Relaxed structures: Pt2PdNi4

In Pt2PdNi4, the spins of the Ni atoms were started parallel, alternating in sign from one plane of Ni to the next, or absent. Indices refer to the conventional cell of the ordered crystal (C2/m). The atoms, the lattice and the sizes of the moments relaxed in each state.

Pt2PdNi4 (C2/m), spins ferromagnetic, relaxed in PBEsol (VASP):
{"group": "C2/m", "cell": {"a": 11.02, "b": 2.654, "c": 6.357, "beta": 110.15}, "sites": [["Ni", "4i", 0.0788, 0.5, 0.7249], ["Ni", "4i", 0.2196, 0.5, 0.138], ["Pd", "2a", 0, 0, 0], ["Pt", "4i", 0.1366, 0, 0.4302]]}

Pt2PdNi4 (C2/m), no spin, relaxed in PBEsol (VASP):
{"group": "C2/m", "cell": {"a": 10.908, "b": 2.66, "c": 6.338, "beta": 109.5}, "sites": [["Ni", "4i", 0.0782, 0.5, 0.7236], ["Ni", "4i", 0.2204, 0.5, 0.1388], ["Pd", "2a", 0, 0, 0], ["Pt", "4i", 0.1365, 0, 0.4284]]}
